Crystal record: Mo2Ru3Al2Rh (Amm2)

This crystal was derived from Mo2Ru3Ir2Rh (Amm2; itself made from MoRu3 by substitution) by replacing Ir by Al.

The DFT code relaxed the cell in r2SCAN, with the DFT code's soft PAW datasets, plane waves to 500 eV, Gaussian smearing of 0.1 eV. A copy was also relaxed with the hybrid HSE06.

Computing times, on virtual CPUs of a shared AMD EPYC server
Method | k-points | One run
r2SCAN | 8×7×7 | 74 s on 1 CPU
r2SCAN+SOC | 8×7×7 | 77 s on 2 CPUs
HSE06 | 7×6×6 | 83 s on 4 CPUs
One run is the wall time to compute the 8-atom cell from scratch, at fixed geometry with those k-points, plus any analysis of its bands, orbitals and charges, which differs between methods.

The resistivity is only the part that phonons cause in a perfect, ordered crystal, by the Boltzmann equation with harmonic phonons and no thermal expansion. In tests, half of 74 compounds measured 1.1 to 2 times r2SCAN's value, or 1.2 to 2.1 times PBEsol's, in part from their defects. A quarter measured more, carbides often several times as much, and a few about a third less than was computed. The mean over directions is the inverse of the mean conductivity, and is near a polycrystal's value. HSE06 tends to make a metal's bands too wide and its moments too large, so a GGA is often nearer to measurement.

Property | Method and value
Formation energy (eV/atom) | r2SCAN gives −0.250, HSE06 gives −0.295
Volume per atom (Å³) | r2SCAN gives 14.22, HSE06 gives 14.00
Resistivity from phonons at 300 K (mean over directions), in μΩ cm | r2SCAN gives 44.3

It has no band gap in r2SCAN, and the states at the Fermi level are mainly Ru d and Mo d. It has none in HSE06 either.

At 0 K, r2SCAN finds no imaginary vibration in a supercell of 96 atoms, though the machine-learned potential PET-OMat-S finds it unstable, with imaginary vibration at the zone centre (down to 25i cm⁻¹).

The crystal is orthorhombic (Amm2). Its primitive cell in JSON:
{"lattice_angstrom": [[4.3386, 0.0, 0.0], [0.0, 2.8043, 4.6767], [0.0, -2.8043, 4.6767]], "species": ["Mo", "Mo", "Ru", "Ru", "Ru", "Rh", "Al", "Al"], "fractional": [[0.5, 0.6686, 0.6686], [0.0, 0.3272, 0.3272], [0.0, 0.8285, 0.8285], [0.0, 0.328, 0.8155], [0.0, 0.8155, 0.328], [0.5, 0.1856, 0.1856], [0.5, 0.6885, 0.1581], [0.5, 0.1581, 0.6885]]}